Relaxed structures: Ni2GeSi

In Ni2GeSi, every Ni atom was replaced by Ti or Pd. Each began in the structure of Ni2GeSi, and the atoms and the lattice relaxed within its symmetry.

Ni2GeSi (Pmc21), relaxed in OFR2 (VASP):
{"group": "Pmc2_1", "cell": {"a": 3.368, "b": 5.692, "c": 5.226}, "sites": [["Ge", "2a", 0, 0.3333, 0.6731], ["Ni", "2a", 0, 0.0571, 0.9978], ["Ni", "2b", 0.5, 0.4366, 0.9856], ["Si", "2b", 0.5, 0.1649, 0.3021]]}

Ni2GeSi (Pmc21), relaxed in r2SCAN+rVV10 (our DFT code):
{"group": "Pmc2_1", "cell": {"a": 3.363, "b": 5.688, "c": 5.222}, "sites": [["Ge", "2a", 0, 0.3328, 0.6719], ["Ni", "2a", 0, 0.058, 0.9979], ["Ni", "2b", 0.5, 0.4361, 0.9857], ["Si", "2b", 0.5, 0.1651, 0.3032]]}

Ni2GeSi (Pmc21), relaxed in HSE06 (our DFT code):
{"group": "Pmc2_1", "cell": {"a": 3.355, "b": 5.631, "c": 5.289}, "sites": [["Ge", "2a", 0, 0.3351, 0.6739], ["Ni", "2a", 0, 0.0583, 0.9974], ["Ni", "2b", 0.5, 0.4334, 0.9859], ["Si", "2b", 0.5, 0.1631, 0.3016]]}

Ni2GeSi (Pmc21), relaxed in HSE12+SOC (our DFT code):
{"group": "Pmc2_1", "cell": {"a": 3.343, "b": 5.615, "c": 5.282}, "sites": [["Ge", "2a", 0, 0.3352, 0.6742], ["Ni", "2a", 0, 0.0582, 0.9972], ["Ni", "2b", 0.5, 0.4333, 0.9859], ["Si", "2b", 0.5, 0.163, 0.3014]]}

Ti2GeSi (Pmma), relaxed in LDA (VASP):
{"group": "Pmma", "cell": {"a": 6.421, "b": 3.452, "c": 5.977}, "sites": [["Ge", "2e", 0.25, 0, 0.3335], ["Si", "2f", 0.25, 0.5, 0.8332], ["Ti", "2a", 0, 0, 0], ["Ti", "2d", 0, 0.5, 0.5]]}

Ti2GeSi (Pmma), relaxed in r2SCAN+rVV10 (our DFT code):
{"group": "Pmma", "cell": {"a": 6.378, "b": 3.55, "c": 6.13}, "sites": [["Ge", "2e", 0.25, 0, 0.3338], ["Si", "2f", 0.25, 0.5, 0.8336], ["Ti", "2a", 0, 0, 0], ["Ti", "2d", 0, 0.5, 0.5]]}

Ti2GeSi (Pmma), relaxed in HSE06 (our DFT code):
{"group": "Pmma", "cell": {"a": 6.364, "b": 3.533, "c": 6.137}, "sites": [["Ge", "2e", 0.25, 0, 0.3331], ["Si", "2f", 0.25, 0.5, 0.833], ["Ti", "2a", 0, 0, 0], ["Ti", "2d", 0, 0.5, 0.5]]}

Ti2GeSi (Pmma), relaxed in HSE12+SOC (our DFT code):
{"group": "Pmma", "cell": {"a": 6.346, "b": 3.528, "c": 6.137}, "sites": [["Ge", "2e", 0.25, 0, 0.3329], ["Si", "2f", 0.25, 0.5, 0.8329], ["Ti", "2a", 0, 0, 0], ["Ti", "2d", 0, 0.5, 0.5]]}

Pd2GeSi (Pmc21), relaxed in LDA (VASP):
{"group": "Pmc2_1", "cell": {"a": 3.51, "b": 6.1, "c": 5.589}, "sites": [["Ge", "2a", 0, 0.3293, 0.6688], ["Pd", "2a", 0, 0.0576, 0.9964], ["Pd", "2b", 0.5, 0.4349, 0.9876], ["Si", "2b", 0.5, 0.1699, 0.3059]]}

Pd2GeSi (Pmc21), relaxed in OFR2 (VASP):
{"group": "Pmc2_1", "cell": {"a": 3.527, "b": 6.162, "c": 5.626}, "sites": [["Ge", "2a", 0, 0.3278, 0.6688], ["Pd", "2a", 0, 0.0563, 0.995], ["Pd", "2b", 0.5, 0.4358, 0.9888], ["Si", "2b", 0.5, 0.1716, 0.3062]]}

Pd2GeSi (Pmc21), relaxed in r2SCAN+rVV10 (our DFT code):
{"group": "Pmc2_1", "cell": {"a": 3.515, "b": 6.181, "c": 5.631}, "sites": [["Ge", "2a", 0, 0.3265, 0.6676], ["Pd", "2a", 0, 0.0566, 0.9948], ["Pd", "2b", 0.5, 0.4357, 0.989], ["Si", "2b", 0.5, 0.173, 0.3073]]}

Pd2GeSi (Pmc21), relaxed in HSE06 (our DFT code):
{"group": "Pmc2_1", "cell": {"a": 3.395, "b": 6.291, "c": 5.735}, "sites": [["Ge", "2a", 0, 0.3208, 0.67], ["Pd", "2a", 0, 0.0547, 0.9936], ["Pd", "2b", 0.5, 0.4369, 0.9905], ["Si", "2b", 0.5, 0.1779, 0.3046]]}

Pd2GeSi (Pmc21), relaxed in HSE12+SOC (our DFT code):
{"group": "Pmc2_1", "cell": {"a": 3.378, "b": 6.292, "c": 5.731}, "sites": [["Ge", "2a", 0, 0.3201, 0.6699], ["Pd", "2a", 0, 0.0547, 0.9934], ["Pd", "2b", 0.5, 0.4371, 0.9905], ["Si", "2b", 0.5, 0.1785, 0.3048]]}

Pd2GeSi (Pmc21), held on the lattice of Ni2GeSi, relaxed in LDA (VASP):
{"group": "Pmc2_1", "cell": {"a": 3.35, "b": 5.621, "c": 5.202}, "sites": [["Ge", "2a", 0, 0.3334, 0.6556], ["Pd", "2a", 0, 0.0665, 0.0069], ["Pd", "2b", 0.5, 0.4282, 0.9766], ["Si", "2b", 0.5, 0.1662, 0.3196]]}

Pd2GeSi (Pmc21), held on the lattice of Ni2GeSi, relaxed in r2SCAN+rVV10 (our DFT code):
{"group": "Pmc2_1", "cell": {"a": 3.363, "b": 5.687, "c": 5.222}, "sites": [["Ge", "2a", 0, 0.3312, 0.6547], ["Pd", "2a", 0, 0.066, 0.0058], ["Pd", "2b", 0.5, 0.4291, 0.9777], ["Si", "2b", 0.5, 0.1684, 0.3205]]}

Pd2GeSi (Pmc21), held on the lattice of Ni2GeSi, relaxed in HSE06 (our DFT code):
{"group": "Pmc2_1", "cell": {"a": 3.355, "b": 5.63, "c": 5.289}, "sites": [["Ge", "2a", 0, 0.3331, 0.6583], ["Pd", "2a", 0, 0.0646, 0.0055], ["Pd", "2b", 0.5, 0.4294, 0.9772], ["Si", "2b", 0.5, 0.1673, 0.3177]]}

Pd2GeSi (Pmc21), held on the lattice of Ni2GeSi, relaxed in HSE12+SOC (our DFT code):
{"group": "Pmc2_1", "cell": {"a": 3.343, "b": 5.614, "c": 5.283}, "sites": [["Ge", "2a", 0, 0.3329, 0.6586], ["Pd", "2a", 0, 0.0644, 0.0053], ["Pd", "2b", 0.5, 0.4295, 0.9772], ["Si", "2b", 0.5, 0.1675, 0.3176]]}
